Crystal record: CuFeSn2O6 (R3)

CuFeSn2O6 was modelled from CuCrSn2O6 (R3; itself made from MnTiO3 by substitution) by replacing Cr by Fe.

How was it computed?
VASP relaxed the cell in PBEsol, with PBE PAW potentials (O, Fe, Cu, Sn_d), a 520 eV cutoff, Gaussian smearing of 0.1 eV. A copy was also relaxed with the machine-learned potential PET-OMat-S.

Computing times, on virtual CPUs of a shared server
Method | k-points | One run
PBEsol (VASP) | 7×7×7 | 3.3 min on 6 CPUs
SCAN (VASP) | 7×7×7 | 19 min on 8 CPUs
PET-OMat-S | n/a | under 1 s on 1 CPU
One run is the wall time to compute the 10-atom cell from scratch, at fixed geometry with those k-points, plus any analysis of its bands, orbitals and charges, which differs between methods.

The spins were started parallel, and another order may lie lower.

What does the calculation predict?
Property | PBEsol | PET-OMat-S
Band gap (eV) | 0.04 | n/a
Formation energy (eV/atom) | −1.308 | n/a
Spin moment per atom (μB) | 0.50 | n/a
Volume per atom (Å³) | 11.49 | 11.95
Bulk modulus (GPa) | n/a | 147

The PBEsol gap is so narrow that the bands may be crossed or inverted.

What is known of its stability?
At 0 K, PET-OMat-S finds no imaginary vibration in a supercell of 80 atoms.

Where are the atoms?
The crystal is trigonal, R3 (No. 146, hexagonal axes), with a = 5.322 Å, c = 14.055 Å. Its sites are O 9b (0.6566, 0.0120, 0.0901), 9b (0.3045, 0.0204, 0.2533); Fe 3a (0, 0, 0.3584); Cu 3a (0, 0, 0.6132); Sn 3a (0, 0, 0.8485), 3a (0, 0, 0.1498). Fe has 6 O at 2.00 to 2.16 Å; Cu has 3 O at 2.00 Å; Sn has 6 O at 2.04 to 2.14 Å.